Relaxed structures: MnAu4

Films of MnAu4 with (110) faces were cut to different thicknesses. Each has the bulk's composition, and bare surfaces. Indices refer to the conventional cell of the ordered crystal (I4/m). On the cubic axes of the simpler crystal in which Mn and Au aren't told apart, (110) is of the type {210}. The in-plane lattice was held at the bulk's, and all atoms relaxed.

The (110) surface of MnAu4 (I4/m), 4.5 Å film, spin-polarized, relaxed in PBEsol (VASP):
5
Lattice="3.9578 0 0 -1.9789 4.5458 0 0 0 16.6093" pbc="T T F"
Au 0 0.736 6.693
Au 1.979 2.615 7.28
Mn 1.979 0 8.305
Au 0 1.93 9.329
Au 1.979 3.81 9.916

The (110) surface of MnAu4 (I4/m), 13.6 Å film, spin-polarized, relaxed in PBEsol (VASP):
15
Lattice="3.9578 0 0 -1.9789 4.5458 0 0 0 25.7" pbc="T T F"
Au 0 0.783 6.634
Au 1.979 2.684 7.326
Mn 0 4.494 8.261
Au 0 1.849 9.217
Au 1.979 3.678 10.085
Au 1.979 0.878 11.035
Au 0 2.746 11.973
Mn 0 0 12.85
Au 1.979 1.8 13.727
Au 0 3.668 14.665
Au 0 0.867 15.616
Au 1.979 2.697 16.483
Mn 1.979 0.052 17.439
Au 0 1.862 18.375
Au 1.979 3.763 19.066
